Relaxed structures: In4Ga2PAs5

One point defect at a time was put into In4Ga2PAs5: As-on-Ga antisite (site 1 of 2); In-on-Ga antisite (site 1 of 2); As vacancy (site 3 of 5). The perfect cell has 24 atoms. Its lattice was held, and the atoms relaxed.

In4Ga2PAs5 (Pm), relaxed in r2SCAN+D3(BJ):
{"group": "Pm", "cell": {"a": 7.236, "b": 4.166, "c": 10.219, "beta": 90.2}, "sites": [["As", "1a", 0.0128, 0, 0.9944], ["As", "1a", 0.6806, 0, 0.656], ["As", "1b", 0.1529, 0.5, 0.6744], ["As", "1b", 0.4848, 0.5, 0.9957], ["As", "1b", 0.8345, 0.5, 0.3435], ["Ga", "1b", 0.1639, 0.5, 0.9151], ["Ga", "1b", 0.8368, 0.5, 0.5836], ["In", "1a", 0.0061, 0, 0.2513], ["In", "1a", 0.3313, 0, 0.5844], ["In", "1a", 0.668, 0, 0.9118], ["In", "1b", 0.4948, 0.5, 0.2534], ["P", "1a", 0.3334, 0, 0.3365]]}

A neutral As-on-Ga antisite (site 1 of 2) in In4Ga2PAs5 (Pm), 24-atom cell, relaxed in r2SCAN:
24
Lattice="0 -8.3732 0 7.2708 -4.1866 -0.0121 -0.0171 4.1866 10.2681" pbc="T T T"
As 7.22 -12.439 0.012
As 3.734 -10.467 0.044
As 7.22 -8.494 0.012
As 3.674 -6.28 0.012
As 6.092 -6.28 0.826
Ga 6.056 -10.467 0.88
In 2.413 -8.38 0.917
In 2.413 -4.18 0.917
As 6.152 -10.467 3.345
As 6.157 -6.28 3.405
As 2.318 -4.196 3.531
As 2.318 0.01 3.531
In 4.846 -8.387 4.277
Ga 1.176 -6.28 4.287
In 4.846 -4.173 4.277
Ga 1.206 -2.093 4.262
As 1.203 -2.093 6.702
P 4.832 -8.371 6.82
As 1.186 -6.28 6.752
P 4.832 -4.189 6.82
In 3.653 -2.093 7.645
In 7.218 -8.353 7.651
In 3.654 -6.28 7.666
In 7.218 -4.207 7.651

A neutral As-on-Ga antisite (site 1 of 2) in In4Ga2PAs5 (Pm), 24-atom cell, relaxed in PBEsol:
24
Lattice="0 -8.3476 0 7.2503 -4.1738 -0.0093 -0.0132 4.1738 10.241" pbc="T T T"
As 7.199 -12.414 0.034
As 3.725 -10.435 0.04
As 7.199 -8.455 0.034
As 3.643 -6.261 -0.004
As 6.06 -6.261 0.809
Ga 6.033 -10.435 0.898
In 2.412 -8.359 0.928
In 2.412 -4.163 0.928
As 6.139 -10.435 3.353
As 6.15 -6.261 3.36
As 2.322 -4.186 3.532
As 2.322 0.012 3.532
Ga 1.214 -2.087 4.238
In 4.843 -8.355 4.262
Ga 1.182 -6.261 4.275
In 4.843 -4.167 4.262
As 1.185 -6.261 6.74
As 1.18 -2.087 6.683
P 4.823 -8.343 6.798
P 4.823 -4.179 6.798
In 7.196 -8.334 7.646
In 3.648 -6.261 7.644
In 7.196 -4.187 7.646
In 3.634 -2.087 7.603

A neutral As-on-Ga antisite (site 1 of 2) in In4Ga2PAs5 (Pm), 24-atom cell, relaxed in r2SCAN+D3(BJ):
24
Lattice="0 -8.332 0 7.2364 -4.166 -0.0125 -0.0176 4.166 10.2194" pbc="T T T"
As 7.187 -12.375 0.013
As 3.715 -10.415 0.044
As 7.187 -8.455 0.013
As 3.66 -6.249 0.011
As 6.068 -6.249 0.818
Ga 6.025 -10.415 0.877
In 2.402 -8.337 0.914
In 2.402 -4.161 0.914
As 6.122 -10.415 3.329
As 6.129 -6.249 3.383
As 2.307 -4.177 3.515
As 2.307 0.011 3.515
Ga 1.201 -2.083 4.238
In 4.824 -8.344 4.256
Ga 1.169 -6.249 4.268
In 4.824 -4.154 4.256
As 1.178 -6.249 6.72
As 1.196 -2.083 6.667
P 4.808 -8.329 6.787
P 4.808 -4.169 6.787
In 7.184 -8.311 7.617
In 3.635 -6.249 7.631
In 7.184 -4.187 7.617
In 3.633 -2.083 7.608

A neutral In-on-Ga antisite (site 1 of 2) in In4Ga2PAs5 (Pm), 24-atom cell, relaxed in r2SCAN:
24
Lattice="0 -8.3732 0 7.2708 -4.1866 -0.0121 -0.0171 4.1866 10.2681" pbc="T T T"
As 7.226 -12.467 -0.009
As 3.743 -10.467 0.042
As 7.226 -8.466 -0.009
As 3.636 -6.28 0.002
Ga 6.078 -10.467 0.856
In 2.41 -8.379 0.905
In 6.083 -6.28 0.864
In 2.41 -4.181 0.905
As 6.152 -10.467 3.33
As 6.153 -6.28 3.474
As 2.319 -4.187 3.524
As 2.319 0.001 3.524
In 4.846 -8.392 4.291
Ga 1.179 -6.28 4.27
In 4.846 -4.167 4.291
Ga 1.2 -2.093 4.281
As 1.193 -6.28 6.734
As 1.21 -2.093 6.714
P 4.829 -4.18 6.828
P 4.829 -0.007 6.828
In 7.223 -8.358 7.638
In 7.223 -4.202 7.638
In 3.659 -6.28 7.665
In 3.647 -2.093 7.659

A neutral In-on-Ga antisite (site 1 of 2) in In4Ga2PAs5 (Pm), 24-atom cell, relaxed in PBEsol:
24
Lattice="0 -8.3476 0 7.2503 -4.1738 -0.0093 -0.0132 4.1738 10.241" pbc="T T T"
As 7.207 -12.429 -0.007
As 3.731 -10.435 0.039
As 7.207 -8.44 -0.007
As 3.627 -6.261 0.002
Ga 6.058 -10.435 0.858
In 2.402 -8.355 0.903
In 6.066 -6.261 0.865
In 2.402 -4.167 0.903
As 6.135 -10.435 3.325
As 6.135 -6.261 3.467
As 2.315 -4.175 3.515
As 2.315 0.001 3.515
In 4.832 -8.368 4.284
Ga 1.177 -6.261 4.259
In 4.832 -4.153 4.284
Ga 1.199 -2.087 4.267
As 1.195 -6.261 6.718
As 1.211 -2.087 6.697
P 4.819 -4.167 6.811
P 4.819 -0.007 6.811
In 7.204 -8.333 7.622
In 3.652 -6.261 7.645
In 7.204 -4.189 7.622
In 3.642 -2.087 7.641

A neutral In-on-Ga antisite (site 1 of 2) in In4Ga2PAs5 (Pm), 24-atom cell, relaxed in r2SCAN+D3(BJ):
24
Lattice="0 -8.332 0 7.2364 -4.166 -0.0125 -0.0176 4.166 10.2194" pbc="T T T"
As 7.192 -12.406 -0.01
As 3.729 -10.415 0.041
As 7.192 -8.424 -0.01
As 3.617 -6.249 0.003
Ga 6.052 -10.415 0.852
In 2.398 -8.341 0.901
In 6.053 -6.249 0.86
In 2.398 -4.158 0.901
As 6.124 -10.415 3.312
As 6.123 -6.249 3.458
As 2.306 -4.167 3.508
As 2.306 0.001 3.508
Ga 1.174 -6.249 4.249
In 4.821 -8.352 4.269
In 4.821 -4.146 4.269
Ga 1.195 -2.083 4.26
As 1.188 -6.249 6.701
As 1.204 -2.083 6.681
P 4.805 -4.159 6.794
P 4.805 -0.007 6.794
In 7.188 -8.317 7.602
In 3.641 -6.249 7.628
In 7.188 -4.181 7.602
In 3.629 -2.083 7.625

A neutral As vacancy (site 3 of 5) in In4Ga2PAs5 (Pm), 24-atom cell, spin-polarized, relaxed in r2SCAN:
23
Lattice="0 -8.3732 0 7.2708 -4.1866 -0.0121 -0.0171 4.1866 10.2681" pbc="T T T"
As 3.702 -10.467 0.046
As 7.187 -8.403 0.016
As 7.187 -4.157 0.016
In 2.545 -8.118 0.659
In 2.545 -4.442 0.659
Ga 6.017 -10.467 0.885
Ga 6.522 -6.28 1.045
As 6.158 -10.467 3.355
As 2.338 -8.331 3.372
As 2.338 -4.229 3.372
As 6.138 -6.28 3.454
Ga 1.256 -2.093 4.203
In 4.8 -8.431 4.322
Ga 1.212 -6.28 4.255
In 4.8 -4.129 4.322
As 1.201 -6.28 6.723
As 1.139 -2.093 6.728
P 4.709 -4.078 6.897
P 4.709 -0.109 6.897
In 7.133 -8.398 7.609
In 7.133 -4.162 7.609
In 3.689 -6.28 7.667
In 3.436 -2.093 8.096

A neutral As vacancy (site 3 of 5) in In4Ga2PAs5 (Pm), 24-atom cell, spin-polarized, relaxed in PBEsol:
23
Lattice="0 -8.3476 0 7.2503 -4.1738 -0.0093 -0.0132 4.1738 10.241" pbc="T T T"
As 7.174 -8.383 0.015
As 7.174 -4.138 0.015
As 3.683 -10.435 0.051
In 2.544 -8.077 0.647
In 2.544 -4.445 0.647
Ga 5.999 -10.435 0.881
Ga 6.493 -6.261 1.046
As 6.145 -10.435 3.351
As 2.337 -8.301 3.352
As 2.337 -4.22 3.352
As 6.117 -6.261 3.463
Ga 1.214 -6.261 4.248
Ga 1.26 -2.087 4.177
In 4.786 -8.41 4.321
In 4.786 -4.112 4.321
As 1.207 -6.261 6.713
As 1.14 -2.087 6.704
P 4.691 -4.056 6.888
P 4.691 -0.118 6.888
In 7.111 -8.372 7.589
In 7.111 -4.15 7.589
In 3.69 -6.261 7.653
In 3.419 -2.087 8.093

A neutral As vacancy (site 3 of 5) in In4Ga2PAs5 (Pm), 24-atom cell, spin-polarized, relaxed in r2SCAN+D3(BJ):
23
Lattice="0 -8.332 0 7.2364 -4.166 -0.0125 -0.0176 4.166 10.2194" pbc="T T T"
As 7.155 -8.362 0.014
As 7.155 -4.136 0.014
As 3.682 -10.415 0.05
In 2.543 -8.065 0.646
In 2.543 -4.433 0.646
Ga 5.99 -10.415 0.879
Ga 6.484 -6.249 1.039
As 6.131 -10.415 3.339
As 2.327 -8.287 3.347
As 2.327 -4.211 3.347
As 6.104 -6.249 3.441
Ga 1.207 -6.249 4.235
Ga 1.253 -2.083 4.174
In 4.773 -8.393 4.306
In 4.773 -4.105 4.306
As 1.198 -6.249 6.691
As 1.139 -2.083 6.69
P 4.679 -4.049 6.87
P 4.679 -0.117 6.87
In 7.097 -8.356 7.569
In 3.674 -6.249 7.633
In 7.097 -4.142 7.569
In 3.413 -2.083 8.089
